Relaxed structures: RuB2

In RuB2, every Ru atom was replaced by Fe, Co or Ni. Each began in the structure of RuB2, and the atoms and the lattice relaxed within its symmetry.

RuB2 (Pmmn), relaxed in MS-B86bl (VASP):
{"group": "Pmmn", "origin": 2, "cell": {"a": 2.859, "b": 4.646, "c": 4.048}, "sites": [["B", "4e", 0.25, 0.0551, 0.6368], ["Ru", "2a", 0.25, 0.25, 0.151]]}

FeB2 (Pmmn), relaxed in PBEsol (our DFT code):
{"group": "Pmmn", "origin": 2, "cell": {"a": 2.752, "b": 4.373, "c": 3.733}, "sites": [["B", "4e", 0.25, 0.0459, 0.6444], ["Fe", "2a", 0.25, 0.25, 0.1505]]}

FeB2 (Pmmn), relaxed in MS-B86bl (VASP):
{"group": "Pmmn", "origin": 2, "cell": {"a": 2.745, "b": 4.418, "c": 3.762}, "sites": [["B", "4e", 0.25, 0.0484, 0.6447], ["Fe", "2a", 0.25, 0.25, 0.1509]]}

FeB2 (Pmmn), relaxed in HSE06 (our DFT code):
{"group": "Pmmn", "origin": 2, "cell": {"a": 2.7, "b": 4.381, "c": 3.753}, "sites": [["B", "4e", 0.25, 0.0481, 0.6474], ["Fe", "2a", 0.25, 0.25, 0.1527]]}

FeB2 (Pmmn), relaxed in LDA (SIESTA):
{"group": "Pmmn", "origin": 2, "cell": {"a": 2.74, "b": 4.348, "c": 3.716}, "sites": [["B", "4e", 0.25, 0.0448, 0.6456], ["Fe", "2a", 0.25, 0.25, 0.1496]]}

CoB2 (Pmmn), unstable to distortion according to a learned potential, relaxed in PBEsol (our DFT code):
{"group": "Pmmn", "origin": 2, "cell": {"a": 2.865, "b": 4.317, "c": 3.697}, "sites": [["B", "4e", 0.25, 0.0445, 0.6469], ["Co", "2a", 0.25, 0.25, 0.1544]]}

CoB2 (Pmmn), unstable to distortion according to a learned potential, relaxed in MS-B86bl (VASP):
{"group": "Pmmn", "origin": 2, "cell": {"a": 2.854, "b": 4.368, "c": 3.714}, "sites": [["B", "4e", 0.25, 0.0474, 0.6469], ["Co", "2a", 0.25, 0.25, 0.154]]}

CoB2 (Pmmn), unstable to distortion according to a learned potential, relaxed in HSE06 (our DFT code):
{"group": "Pmmn", "origin": 2, "cell": {"a": 2.86, "b": 4.308, "c": 3.689}, "sites": [["B", "4e", 0.25, 0.0457, 0.647], ["Co", "2a", 0.25, 0.25, 0.1572]]}

CoB2 (Pmmn), unstable to distortion according to a learned potential, relaxed in LDA (SIESTA):
{"group": "Pmmn", "origin": 2, "cell": {"a": 2.854, "b": 4.289, "c": 3.678}, "sites": [["B", "4e", 0.25, 0.043, 0.6485], ["Co", "2a", 0.25, 0.25, 0.1539]]}

NiB2 (Pmmn), unstable to distortion according to a learned potential, relaxed in PBEsol (our DFT code):
{"group": "Pmmn", "origin": 2, "cell": {"a": 2.64, "b": 4.725, "c": 3.746}, "sites": [["B", "4e", 0.25, 0.066, 0.649], ["Ni", "2a", 0.25, 0.25, 0.1518]]}

NiB2 (Pmmn), unstable to distortion according to a learned potential, relaxed in r2SCAN (our DFT code):
{"group": "Pmmn", "origin": 2, "cell": {"a": 2.685, "b": 4.707, "c": 3.753}, "sites": [["B", "4e", 0.25, 0.066, 0.6467], ["Ni", "2a", 0.25, 0.25, 0.1525]]}

NiB2 (Pmmn), unstable to distortion according to a learned potential, relaxed in MS-B86bl (VASP):
{"group": "Pmmn", "origin": 2, "cell": {"a": 2.643, "b": 4.752, "c": 3.778}, "sites": [["B", "4e", 0.25, 0.0671, 0.6478], ["Ni", "2a", 0.25, 0.25, 0.1506]]}

NiB2 (Pmmn), unstable to distortion according to a learned potential, relaxed in HISS (our DFT code):
{"group": "Pmmn", "origin": 2, "cell": {"a": 2.564, "b": 4.777, "c": 3.744}, "sites": [["B", "4e", 0.25, 0.0701, 0.6512], ["Ni", "2a", 0.25, 0.25, 0.1534]]}

NiB2 (Pmmn), unstable to distortion according to a learned potential, relaxed in HSE06 (our DFT code):
{"group": "Pmmn", "origin": 2, "cell": {"a": 2.593, "b": 4.776, "c": 3.76}, "sites": [["B", "4e", 0.25, 0.0691, 0.6502], ["Ni", "2a", 0.25, 0.25, 0.1531]]}

NiB2 (Pmmn), unstable to distortion according to a learned potential, relaxed in LDA (SIESTA):
{"group": "Pmmn", "origin": 2, "cell": {"a": 2.594, "b": 4.736, "c": 3.722}, "sites": [["B", "4e", 0.25, 0.0659, 0.6525], ["Ni", "2a", 0.25, 0.25, 0.1528]]}

FeB2 (Pmmn), held on the lattice of RuB2, relaxed in PBEsol (our DFT code):
{"group": "Pmmn", "origin": 2, "cell": {"a": 2.85, "b": 4.625, "c": 4.024}, "sites": [["B", "4e", 0.25, 0.0496, 0.6405], ["Fe", "2a", 0.25, 0.25, 0.166]]}

FeB2 (Pmmn), held on the lattice of RuB2, relaxed in MS-B86bl (VASP):
{"group": "Pmmn", "origin": 2, "cell": {"a": 2.859, "b": 4.646, "c": 4.047}, "sites": [["B", "4e", 0.25, 0.0521, 0.6406], ["Fe", "2a", 0.25, 0.25, 0.1656]]}

FeB2 (Pmmn), held on the lattice of RuB2, relaxed in HSE06 (our DFT code):
{"group": "Pmmn", "origin": 2, "cell": {"a": 2.844, "b": 4.621, "c": 4.024}, "sites": [["B", "4e", 0.25, 0.0507, 0.6427], ["Fe", "2a", 0.25, 0.25, 0.1663]]}

FeB2 (Pmmn), held on the lattice of RuB2, relaxed in LDA (SIESTA):
{"group": "Pmmn", "origin": 2, "cell": {"a": 2.841, "b": 4.612, "c": 4.011}, "sites": [["B", "4e", 0.25, 0.0486, 0.6424], ["Fe", "2a", 0.25, 0.25, 0.1655]]}
